Mn2CoNi12 (C2/m)

Mn2CoNi12 was modelled from CoNi4 (R-3m) by replacing 66.7% of the Co by Mn in an ordered pattern.

VASP relaxed the cell in r2SCAN, with PBE PAW potentials (Mn_pv, Co, Ni), a 500 eV cutoff, Gaussian smearing of 0.1 eV. A copy was also relaxed with PBEsol (VASP) and the machine-learned potential MACE-MPA-0.

Computing times, on virtual CPUs of a shared AMD EPYC server
Method | k-points | One run
r2SCAN (VASP) | 8×8×3 | 16 min on 16 CPUs
PBEsol (VASP) | 8×8×3 | 5.3 min on 16 CPUs
MACE-MPA-0 | n/a | 1 s on 1 CPU
One run is the wall time to compute the 15-atom cell from scratch, at fixed geometry with those k-points, plus any analysis of its bands, orbitals and charges, which differs between methods.

r2SCAN tends to overstate a metal's moments. The formation energy's elemental references include antiferromagnetic fcc Mn. The spins were started parallel, and another order may lie lower.

Property | r2SCAN | PBEsol | MACE-MPA-0
Formation energy (eV/atom) | −0.021 | 0.019 | 0.003
Spin moment per atom (μB) | 1.16 | 0.85 | n/a
Volume per atom (Å³) | 10.96 | 10.49 | 11.11
Bulk modulus (GPa) | n/a | n/a | 176

It has no band gap in r2SCAN, and the states at the Fermi level are mainly Ni d. VdW-DF2 in the program VASP disagrees on the volume per atom, giving 11.99 Å³.

At 0 K, MACE-MPA-0 finds no imaginary vibration in a supercell of 60 atoms. Its r2SCAN energy of mixing from CoNi4 and MnNi4 in the R-3m structure is −33 meV/atom.

The crystal is monoclinic (C2/m). Its primitive cell in fractional coordinates:
a, b, c = 4.325, 4.324, 10.252 Å; α, β, γ = 94.03°, 81.93°, 120.01°
Mn 0 0 0
Mn 0.3333 0.6666 0
Co 0.6667 0.3333 0
Ni 0.5326 0.6675 0.402
Ni 0.867 0.3333 0.4018
Ni 0.1985 0.9992 0.402
Ni 0.1348 0.6675 0.598
Ni 0.4663 0.3333 0.5982
Ni 0.8007 0.9992 0.598
Ni 0.4057 0.0044 0.796
Ni 0.7346 0.6623 0.796
Ni 0.0634 0.3333 0.796
Ni 0.2699 0.3333 0.204
Ni 0.5987 0.0044 0.204
Ni 0.9276 0.6623 0.204